Crystal record: Ti5Ru6Al (Immm)

The starting structure is a calculated one from the Alexandria database (agm006066544).

r2SCAN: meta-GGA DFT, gave the structure
HSE06: hybrid DFT, relaxed for itself
PBEsol: plane-wave DFT, relaxed for itself
MACE-MPA-0: machine-learned potential, relaxed for itself

Computing times, on virtual CPUs of a shared AMD EPYC server
Method | k-points | One run
r2SCAN | 7×7×7 | 1.7 min on 1 CPU
PBEsol | 7×7×7 | 66 s on 1 CPU
r2SCAN+rVV10 | 7×7×7 | 73 s on 1 CPU
HSE06 | 7×7×7 | 51 s on 12 CPUs
HSE12 | 7×7×7 | 57 s on 12 CPUs
MACE-MPA-0 | n/a | under 1 s on 1 CPU
One run is the wall time to compute the 12-atom cell from scratch, at fixed geometry with those k-points, plus any analysis of its bands, orbitals and charges, which differs between methods.

HSE06 tends to make a metal's bands too wide and its moments too large, so a GGA is often nearer to measurement. The density of states is a broadened average over interpolated bands, and can be 20% or more from the value at the Fermi level itself.

Property | Method and value
Formation energy (eV/atom) | r2SCAN gives −0.868, HSE06 gives −1.037, PBEsol gives −0.772, MACE-MPA-0 gives −0.794
Volume per atom (Å³) | r2SCAN gives 14.22, HSE06 gives 14.05, PBEsol gives 13.97, MACE-MPA-0 gives 14.40
Bulk modulus (GPa) | r2SCAN gives 230, PBEsol gives 232, MACE-MPA-0 gives 239
Density of states within 0.4 eV of E_F (states/eV per atom) | r2SCAN gives 0.31, HSE06 gives 0.22, PBEsol gives 0.35
Shear modulus (GPa) | r2SCAN gives 117, PBEsol gives 115, MACE-MPA-0 gives 120
Debye temperature from elasticity (K) | r2SCAN gives 509, PBEsol gives 503, MACE-MPA-0 gives 516
Highest phonon at Γ (cm⁻¹) | PBEsol gives 344, MACE-MPA-0 gives 327

It has no band gap in r2SCAN, and the states at the Fermi level are mainly Ti d and Ru d. It has none in HSE06 or HSE12 either.

At 0 K, PBEsol finds no imaginary vibration at the zone centre.

The crystal is orthorhombic, Immm (No. 71), with a = 4.311 Å, b = 6.115 Å, c = 12.949 Å. Its sites are Al 2d (0, 1/2, 0); Ti 2a (0, 0, 0), 4i (0, 0, 0.3387), 4j (1/2, 0, 0.1679); Ru 4h (1/2, 0.247, 0), 8l (0, 0.249, 0.1677).